Crystal record: Ru5NiIr5Co (Imm2)

This crystal was built from Ru5Ir6Co (Immm) by replacing 16.7% of the Ir by Ni in an ordered pattern.

The geometry is from r2SCAN (our DFT code, 500 eV cutoff) under symmetry constraints. Values from PBEsol (our DFT code) and the machine-learned potential PET-OMat-S follow a separate relaxation.

Computing times, on virtual CPUs of a shared AMD EPYC server
Method | k-points | One run
r2SCAN (our DFT code) | 9×9×9 | 3.7 min on 4 CPUs
r2SCAN (VASP) | 9×9×9 | not given
PBEsol (our DFT code) | 9×9×9 | 2.7 min on 4 CPUs
PET-OMat-S | n/a | under 1 s on 1 CPU
PBEsol+DMFT (w2dynamics) | 10×10×10 | not given
One run is the wall time to compute the 12-atom cell from scratch, at fixed geometry with those k-points, plus any analysis of its bands, orbitals and charges, which differs between methods. DMFT's k-points and times are for primitive cells, which can have fewer atoms, and one run covers its bands and all the iterations of its loop.

r2SCAN tends to overstate a metal's moments. Bulk Ru5NiIr5Co was computed with parallel spins. At its relaxed geometry under PBEsol, the lower of two antiparallel starts ends within 15 meV per magnetic atom, so the true order is left open. That test may not hold for r2SCAN, which finds much larger moments.

The crystal is orthorhombic (Imm2). Its primitive cell in fractional coordinates:
a, b, c = 3.777, 7.039, 7.039 Å; α, β, γ = 74.31°, 74.44°, 105.56°
Co 0.9952 0.9952 0.0048
Ru 0.4998 0.4998 0.5002
Ru 0.9999 0.3305 0.3307
Ru 0.9999 0.6693 0.6695
Ru 0.4999 0.1657 0.1659
Ru 0.4999 0.8341 0.8343
Ni 0.2481 0.7481 0.2519
Ir 0.7557 0.2557 0.7443
Ir 0.2508 0.4194 0.9179
Ir 0.75 0.5866 0.0867
Ir 0.75 0.9133 0.4134
Ir 0.2508 0.0821 0.5806

At 0 K, PET-OMat-S finds no imaginary vibration in a supercell of 24 atoms. In r2SCAN it is unstable against its elements.

Property | Method and value
Formation energy (eV/atom) | r2SCAN gives 0.031, PBEsol gives 0.027, PET-OMat-S gives 0.029
Spin moment per atom (μB) | r2SCAN gives 0.19, PBEsol gives 0.06
Volume per atom (Å³) | r2SCAN gives 13.45, PBEsol gives 13.20, PET-OMat-S gives 13.68
Bulk modulus (GPa) | PET-OMat-S gives 278

It has no band gap in r2SCAN, and the states at the Fermi level are mainly Ru d and Ir d. Dynamical mean-field theory (PBEsol+DMFT in w2dynamics; U = 7.3 eV and J = 0.88 eV on Co d; U = 8.5 eV and J = 0.93 eV on Ni d; U = 4.7 eV and J = 0.62 eV on Ru d) describes the paramagnet at 600 K. Such results depend on U and J. The paramagnet is a Fermi liquid. It has a mass enhancement of 1.3 and no large unscreened d moment.